Relaxed structures: Si

In pure Si, every Si atom was replaced by C or Sn. Each began in the structure of Si, and the atoms and the lattice relaxed within its symmetry.

Si (Fd-3m), relaxed in r2SCAN+SOC (our DFT code):
{"group": "Fd-3m", "origin": 2, "cell": {"a": 5.444}, "sites": [["Si", "8b", 0.125, 0.125, 0.625]]}

Si (Fd-3m), relaxed in WC (SIESTA):
{"group": "Fd-3m", "origin": 2, "cell": {"a": 5.467}, "sites": [["Si", "8b", 0.125, 0.125, 0.625]]}

C (Fd-3m), relaxed in r2SCAN+SOC (our DFT code):
{"group": "Fd-3m", "origin": 2, "cell": {"a": 3.56}, "sites": [["C", "8b", 0.125, 0.125, 0.625]]}
